Tetragonal La2AuCoSb4 from first principles

The starting structure is that of LaAuSb2 (P4/nmm), with 1/2 of the Au replaced by Co in one ordered arrangement.

Method
The geometry is from LDA (VASP, 450 eV cutoff) under symmetry constraints. Values from the machine-learned potential PET-OMat-S follow a separate relaxation.

Computing times, on virtual CPUs of a shared server
Method | k-points | One run
LDA (VASP) | 9×9×4 | 3.2 min on 4 CPUs
PET-OMat-S | n/a | under 1 s on 1 CPU
One run is the wall time to compute the 8-atom cell from scratch, at fixed geometry with those k-points, plus any analysis of its bands, orbitals and charges, which differs between methods.

The density of states is a broadened average over interpolated bands, and can be 20% or more from the value at the Fermi level itself. Bulk La2AuCoSb4 was computed with parallel spins. At its relaxed geometry under LDA, one antiparallel start ends about 60 meV per magnetic atom higher, and no other order was tried.

Structure
The crystal is tetragonal (P-4m2). Its primitive cell in fractional coordinates:
a, b, c = 4.34, 4.34, 10.195 Å; α, β, γ = 90°, 90°, 90°
Co 0.5 0.5 0
Sb 0 0 0.5
Sb 0.5 0.5 0.5
Sb 0 0.5 0.8454
Sb 0.5 0 0.1546
La 0 0.5 0.2504
La 0.5 0 0.7496
Au 0 0 0

Properties
Property | LDA | PET-OMat-S
Formation energy (eV/atom) | −0.682 | −0.656
Spin moment per atom (μB) | 0.20 | n/a
Volume per atom (Å³) | 24.01 | 25.74
Bulk modulus (GPa) | n/a | 63
Density of states at E_F (states/eV per atom) | 0.72 | n/a

It has no band gap in LDA.

Stability
At 0 K, PET-OMat-S finds no imaginary vibration in a supercell of 32 atoms.